Relaxed structures: WMoSe4

One point defect at a time was put into WMoSe4: Se vacancy (next to 3 Mo); W-on-Mo antisite; W vacancy. The perfect cell has 24 atoms. Its lattice was held, and the atoms relaxed.

A neutral W-on-Mo antisite in WMoSe4 (P-6m2), 24-atom cell, relaxed in PBE+D3(BJ) (GPAW):
{"group": "P-6m2", "cell": {"a": 6.553, "c": 12.741}, "sites": [["Mo", "3j", 0.1671, 0.3342, 0], ["Se", "2h", "1/3", "2/3", 0.1316], ["Se", "2i", "2/3", "1/3", 0.3677], ["Se", "6n", 0.1667, 0.3334, 0.3677], ["Se", "6n", 0.333, 0.1665, 0.1315], ["W", "1d", "1/3", "2/3", 0.5], ["W", "1e", "2/3", "1/3", 0], ["W", "3k", 0.3333, 0.1667, 0.5]]}
